Relaxed structures: Ga3Al3N2P4

One point defect at a time was put into Ga3Al3N2P4: Al vacancy (site 1 of 3); Ga-on-Al antisite (site 2 of 3); P vacancy (site 2 of 4). The perfect cell has 24 atoms. Its lattice was held, and the atoms relaxed.

Ga3Al3N2P4 (Pm), relaxed in r2SCAN (VASP):
{"group": "Pm", "cell": {"a": 6.26, "b": 3.617, "c": 8.843, "beta": 90.6}, "sites": [["Al", "1a", 0.0443, 0, 0.9957], ["Al", "1b", 0.4552, 0.5, 0.967], ["Al", "1b", 0.8729, 0.5, 0.6585], ["Ga", "1a", 0.3093, 0, 0.6777], ["Ga", "1a", 0.6632, 0, 0.3174], ["Ga", "1b", 0.1726, 0.5, 0.3787], ["N", "1a", 0.3238, 0, 0.9054], ["N", "1b", 0.1672, 0.5, 0.6045], ["P", "1a", 0.0162, 0, 0.2633], ["P", "1a", 0.6625, 0, 0.5799], ["P", "1b", 0.4781, 0.5, 0.2326], ["P", "1b", 0.8348, 0.5, 0.9194]]}

Ga3Al3N2P4 (Pm), relaxed in PBEsol (VASP):
{"group": "Pm", "cell": {"a": 6.249, "b": 3.612, "c": 8.824, "beta": 90.76}, "sites": [["Al", "1a", 0.0471, 0, 0.9967], ["Al", "1b", 0.4544, 0.5, 0.9651], ["Al", "1b", 0.8734, 0.5, 0.6589], ["Ga", "1a", 0.3094, 0, 0.6774], ["Ga", "1a", 0.6616, 0, 0.3157], ["Ga", "1b", 0.1718, 0.5, 0.381], ["N", "1a", 0.3257, 0, 0.9039], ["N", "1b", 0.1693, 0.5, 0.6055], ["P", "1a", 0.0162, 0, 0.2645], ["P", "1a", 0.6618, 0, 0.5788], ["P", "1b", 0.4743, 0.5, 0.2315], ["P", "1b", 0.8349, 0.5, 0.921]]}

A neutral Al vacancy (site 1 of 3) in Ga3Al3N2P4 (Pm), 24-atom cell, spin-polarized, relaxed in r2SCAN (VASP) (doubtful: the result may have an error that comes from the set-up or the analysis):
23
Lattice="-6.2604 3.6172 -0.0325 6.2604 3.6172 0.0325 -0.0462 -3.6172 -8.8426" pbc="T T T"
P -2.974 1.821 -6.818
P 3.287 1.796 -6.786
P -0.072 3.617 -6.586
P -0.117 0 -6.518
Ga -4.132 0 -6.063
Ga 2.104 0 -6.001
Ga -1.06 1.841 -5.48
Ga 5.201 1.776 -5.447
P 2.098 0 -3.694
P 2.012 3.617 -3.705
N -1.083 1.801 -3.499
N 5.177 1.816 -3.467
Al 0.743 1.77 -2.951
Al 0.743 5.464 -2.951
Ga -2.006 0 -2.859
Ga -1.945 3.617 -2.844
N -1.996 3.617 -0.854
N 3.942 3.617 -0.941
P 1.048 1.706 -0.648
P 1.048 5.529 -0.648
Al -2.81 1.752 -0.354
Al 3.45 1.865 -0.322
Al -0.259 3.617 -0.046

A neutral Al vacancy (site 1 of 3) in Ga3Al3N2P4 (Pm), 24-atom cell, spin-polarized, relaxed in PBEsol (VASP) (doubtful):
23
Lattice="-6.2486 3.6116 -0.0414 6.2486 3.6116 0.0414 -0.0588 -3.6116 -8.8236" pbc="T T T"
P -2.968 1.786 -6.813
P 3.28 1.825 -6.772
P -0.209 3.612 -6.772
P -0.155 0 -6.509
Ga -4.256 0 -6.053
Ga 2.099 0 -6
Ga 5.206 1.733 -5.387
Ga -1.042 1.879 -5.429
P 2.114 0 -3.693
P 2.017 3.612 -3.703
N -1.073 1.799 -3.472
N 5.176 1.813 -3.431
Ga -2.001 0 -2.852
Al 0.757 1.766 -2.896
Al 0.757 5.457 -2.896
Ga -1.922 3.612 -2.838
N -1.965 3.612 -0.866
N 3.925 3.612 -0.937
P 1.033 1.557 -0.586
P 1.033 5.666 -0.586
Al -2.797 1.757 -0.38
Al 3.452 1.855 -0.339
Al -0.204 3.612 -0.086

A neutral Ga-on-Al antisite (site 2 of 3) in Ga3Al3N2P4 (Pm), 24-atom cell, relaxed in r2SCAN (VASP) (doubtful: the result may have an error that comes from the set-up or the analysis):
24
Lattice="-6.2604 3.6172 -0.0325 6.2604 3.6172 0.0325 -0.0462 -3.6172 -8.8426" pbc="T T T"
P -3.042 1.809 -6.763
P 3.231 1.809 -6.774
P -0.142 -0.003 -6.522
P -0.142 3.62 -6.522
Ga -4.194 -0.014 -6.053
Ga 2.067 0.014 -6.021
Ga -1.098 1.809 -5.501
Ga 5.146 1.809 -5.464
P 2.097 -0.004 -3.702
P 2.097 3.621 -3.702
N -1.055 1.809 -3.515
N 5.194 1.809 -3.47
Al 0.787 1.809 -3.03
Al 0.777 5.426 -3.014
Ga -1.946 0.004 -2.859
Ga -1.946 3.614 -2.859
N -2.006 3.552 -0.864
N 4.255 3.682 -0.831
P 1.027 1.809 -0.723
P 1.032 5.426 -0.707
Al -2.843 1.809 -0.316
Ga -2.905 5.426 -0.251
Al -0.275 3.619 -0.044
Al 5.986 3.615 -0.012

A neutral Ga-on-Al antisite (site 2 of 3) in Ga3Al3N2P4 (Pm), 24-atom cell, relaxed in PBEsol (VASP) (doubtful: the result may have an error that comes from the set-up or the analysis):
24
Lattice="-6.2486 3.6116 -0.0414 6.2486 3.6116 0.0414 -0.0588 -3.6116 -8.8236" pbc="T T T"
P -3.03 1.806 -6.764
P 3.238 1.806 -6.762
P -0.154 -0.003 -6.498
P -0.154 3.614 -6.498
Ga -4.189 -0.015 -6.062
Ga 2.06 0.015 -6.02
Ga -1.104 1.806 -5.474
Ga 5.133 1.806 -5.424
P 2.094 -0.004 -3.701
P 2.094 3.615 -3.701
N -1.072 1.806 -3.499
N 5.169 1.806 -3.445
Al 0.778 1.806 -3.021
Al 0.771 5.417 -3.003
Ga -1.946 0.002 -2.857
Ga -1.946 3.61 -2.857
N -2.015 3.558 -0.875
N 4.234 3.665 -0.834
P 1.026 1.806 -0.708
P 1.034 5.417 -0.69
Al -2.832 1.806 -0.333
Ga -2.892 5.417 -0.269
Al -0.288 3.615 -0.038
Al 5.961 3.609 0.004

A neutral P vacancy (site 2 of 4) in Ga3Al3N2P4 (Pm), 24-atom cell, relaxed in r2SCAN (VASP):
23
Lattice="-6.2604 3.6172 -0.0325 6.2604 3.6172 0.0325 -0.0462 -3.6172 -8.8426" pbc="T T T"
P -3.124 1.721 -6.707
P 3.136 1.896 -6.674
P -0.148 0 -6.526
P -0.066 3.617 -6.536
Ga 2.074 0 -6.044
Ga -1.137 1.843 -5.554
Ga 5.124 1.775 -5.522
Ga 2.026 3.617 -5.513
P 2.068 0 -3.721
N -1.067 1.892 -3.556
N 5.193 1.725 -3.524
Al 0.763 1.91 -3.126
Al 0.763 5.324 -3.126
Ga -1.983 0 -2.914
Ga -1.942 3.617 -2.871
P 1.09 1.86 -0.818
N -2.013 3.617 -0.835
P 1.09 5.375 -0.818
N 4.262 3.617 -0.748
Al -2.831 1.824 -0.255
Al -2.831 5.41 -0.255
Al 6.072 3.617 -0.081
Al -0.252 3.617 -0.048

A neutral P vacancy (site 2 of 4) in Ga3Al3N2P4 (Pm), 24-atom cell, relaxed in PBEsol (VASP):
23
Lattice="-6.2486 3.6116 -0.0414 6.2486 3.6116 0.0414 -0.0588 -3.6116 -8.8236" pbc="T T T"
P -3.129 1.705 -6.702
P 3.119 1.906 -6.66
P -0.165 0 -6.5
P -0.065 3.612 -6.511
Ga 2.067 0 -6.039
Ga -1.149 1.844 -5.529
Ga 5.099 1.768 -5.488
Ga 2.02 3.612 -5.449
P 2.057 0 -3.715
N 5.161 1.729 -3.501
N -1.088 1.883 -3.543
Al 0.76 1.932 -3.135
Al 0.76 5.291 -3.135
Ga -1.976 0 -2.911
Ga -1.948 3.612 -2.868
P 1.095 1.862 -0.818
N -2.014 3.612 -0.847
N 4.252 3.612 -0.756
P 1.095 5.362 -0.818
Al -2.814 1.822 -0.27
Al -2.814 5.402 -0.27
Al 6.063 3.612 -0.077
Al -0.258 3.612 -0.042
